Relaxed structures: TbRuGa3

One point defect at a time was put into TbRuGa3: Ru vacancy; Tb-on-Ru antisite; O interstitial. The perfect cell has 30 atoms. Its lattice was held, and the atoms relaxed.

TbRuGa3 (Pm-3m), spin-polarized, relaxed in PBEsol:
{"group": "Pm-3m", "cell": {"a": 6.328}, "sites": [["Ga", "1b", 0.5, 0.5, 0.5], ["Ga", "8g", 0.2116, 0.2116, 0.2116], ["Ru", "3d", 0, 0, 0.5], ["Tb", "3c", 0, 0.5, 0.5]]}

A neutral Ru vacancy in TbRuGa3 (Pm-3m), 30-atom cell, spin-polarized, relaxed in PBEsol:
{"group": "I4/mmm", "cell": {"a": 8.949, "c": 12.656}, "sites": [["Ga", "4c", 0, 0.5, 0], ["Ga", "16n", 0, 0.2104, 0.1434], ["Ga", "16n", 0, 0.2111, 0.3551], ["Ru", "2b", 0, 0, 0.5], ["Ru", "8f", 0.25, 0.25, 0.25], ["Tb", "4d", 0, 0.5, 0.25], ["Tb", "8h", 0.2466, 0.2466, 0.5]]}

A neutral Tb-on-Ru antisite in TbRuGa3 (Pm-3m), 30-atom cell, spin-polarized, relaxed in PBEsol:
{"group": "I4/mmm", "cell": {"a": 8.949, "c": 12.656}, "sites": [["Ga", "4c", 0, 0.5, 0], ["Ga", "16n", 0, 0.2147, 0.3596], ["Ga", "16n", 0, 0.2188, 0.1542], ["Ru", "2b", 0, 0, 0.5], ["Ru", "8f", 0.25, 0.25, 0.25], ["Tb", "2a", 0, 0, 0], ["Tb", "4d", 0, 0.5, 0.25], ["Tb", "8h", 0.249, 0.249, 0]]}

A neutral O interstitial in TbRuGa3 (Pm-3m), 30-atom cell, spin-polarized, relaxed in PBEsol:
{"group": "R3m", "cell": {"a": 8.949, "c": 21.921}, "sites": [["Ga", "3a", 0, 0, 0.1085], ["Ga", "3a", 0, 0, 0.249], ["Ga", "3a", 0, 0, 0.3862], ["Ga", "3a", 0, 0, 0.5831], ["Ga", "3a", 0, 0, 0.768], ["Ga", "3a", 0, 0, 0.9017], ["Ga", "9b", 0.0257, 0.5128, 0.6276], ["Ga", "9b", 0.0545, 0.5273, 0.129], ["Ga", "9b", 0.1852, 0.3704, 0.1999], ["Ga", "9b", 0.2078, 0.4155, 0.6962], ["O", "3a", 0, 0, 0.6786], ["Ru", "9b", 0.1672, 0.3343, 0.0807], ["Ru", "9b", 0.1681, 0.3362, 0.58], ["Tb", "9b", 0.0019, 0.501, 0.4962], ["Tb", "9b", 0.1858, 0.3716, 0.334]]}
